Relaxed structures: ScPd14Zn

The amount of Au in ScPd14Zn was varied, by putting it in place of one Pd atom (site 2 of 5) in cells of 32 and 16 atoms. In each cell the atoms and the lattice relaxed.

ScPd14Zn (P4/mmm), relaxed in HSE06:
{"group": "P4/mmm", "cell": {"a": 5.532, "c": 7.871}, "sites": [["Pd", "1b", 0, 0, 0.5], ["Pd", "1d", 0.5, 0.5, 0.5], ["Pd", "2e", 0, 0.5, 0.5], ["Pd", "2f", 0, 0.5, 0], ["Pd", "8r", 0.2509, 0.2509, 0.2464], ["Sc", "1a", 0, 0, 0], ["Zn", "1c", 0.5, 0.5, 0]]}

Au substituting for Pd (site 2 of 5) in ScPd14Zn (P4/mmm), 3.57% Au, relaxed in r2SCAN:
{"group": "I4/mmm", "cell": {"a": 7.854, "c": 15.667}, "sites": [["Au", "2b", 0, 0, 0.5], ["Pd", "2a", 0, 0, 0], ["Pd", "4c", 0, 0.5, 0], ["Pd", "8f", 0.25, 0.25, 0.25], ["Pd", "8h", 0.2476, 0.2476, 0], ["Pd", "16n", 0, 0.2485, 0.127], ["Pd", "16n", 0, 0.2503, 0.3732], ["Sc", "4d", 0, 0.5, 0.25], ["Zn", "4e", 0, 0, 0.2501]]}

Au substituting for Pd (site 2 of 5) in ScPd14Zn (P4/mmm), 3.57% Au, relaxed in PBEsol:
{"group": "I4/mmm", "cell": {"a": 7.789, "c": 15.547}, "sites": [["Au", "2b", 0, 0, 0.5], ["Pd", "2a", 0, 0, 0], ["Pd", "4c", 0, 0.5, 0], ["Pd", "8f", 0.25, 0.25, 0.25], ["Pd", "8h", 0.2479, 0.2479, 0], ["Pd", "16n", 0, 0.2484, 0.1264], ["Pd", "16n", 0, 0.2505, 0.3736], ["Sc", "4d", 0, 0.5, 0.25], ["Zn", "4e", 0, 0, 0.2502]]}

Au substituting for Pd (site 2 of 5) in ScPd14Zn (P4/mmm), 3.57% Au, relaxed in HSE06:
{"group": "I4/mmm", "cell": {"a": 7.852, "c": 15.744}, "sites": [["Au", "2b", 0, 0, 0.5], ["Pd", "2a", 0, 0, 0], ["Pd", "4c", 0, 0.5, 0], ["Pd", "8f", 0.25, 0.25, 0.25], ["Pd", "8h", 0.2468, 0.2468, 0], ["Pd", "16n", 0, 0.2492, 0.1274], ["Pd", "16n", 0, 0.2501, 0.3734], ["Sc", "4d", 0, 0.5, 0.25], ["Zn", "4e", 0, 0, 0.2502]]}

Au substituting for Pd (site 2 of 5) in ScPd14Zn (P4/mmm), 7.14% Au, relaxed in r2SCAN:
{"group": "P4/mmm", "cell": {"a": 5.552, "c": 7.878}, "sites": [["Au", "1d", 0.5, 0.5, 0.5], ["Pd", "1b", 0, 0, 0.5], ["Pd", "2e", 0, 0.5, 0.5], ["Pd", "2f", 0, 0.5, 0], ["Pd", "8r", 0.2503, 0.2503, 0.2458], ["Sc", "1a", 0, 0, 0], ["Zn", "1c", 0.5, 0.5, 0]]}

Au substituting for Pd (site 2 of 5) in ScPd14Zn (P4/mmm), 7.14% Au, relaxed in PBEsol:
{"group": "P4/mmm", "cell": {"a": 5.507, "c": 7.816}, "sites": [["Au", "1d", 0.5, 0.5, 0.5], ["Pd", "1b", 0, 0, 0.5], ["Pd", "2e", 0, 0.5, 0.5], ["Pd", "2f", 0, 0.5, 0], ["Pd", "8r", 0.2502, 0.2502, 0.2467], ["Sc", "1a", 0, 0, 0], ["Zn", "1c", 0.5, 0.5, 0]]}

Au substituting for Pd (site 2 of 5) in ScPd14Zn (P4/mmm), 7.14% Au, relaxed in HSE06:
{"group": "P4/mmm", "cell": {"a": 5.578, "c": 7.834}, "sites": [["Au", "1d", 0.5, 0.5, 0.5], ["Pd", "1b", 0, 0, 0.5], ["Pd", "2e", 0, 0.5, 0.5], ["Pd", "2f", 0, 0.5, 0], ["Pd", "8r", 0.25, 0.25, 0.2456], ["Sc", "1a", 0, 0, 0], ["Zn", "1c", 0.5, 0.5, 0]]}
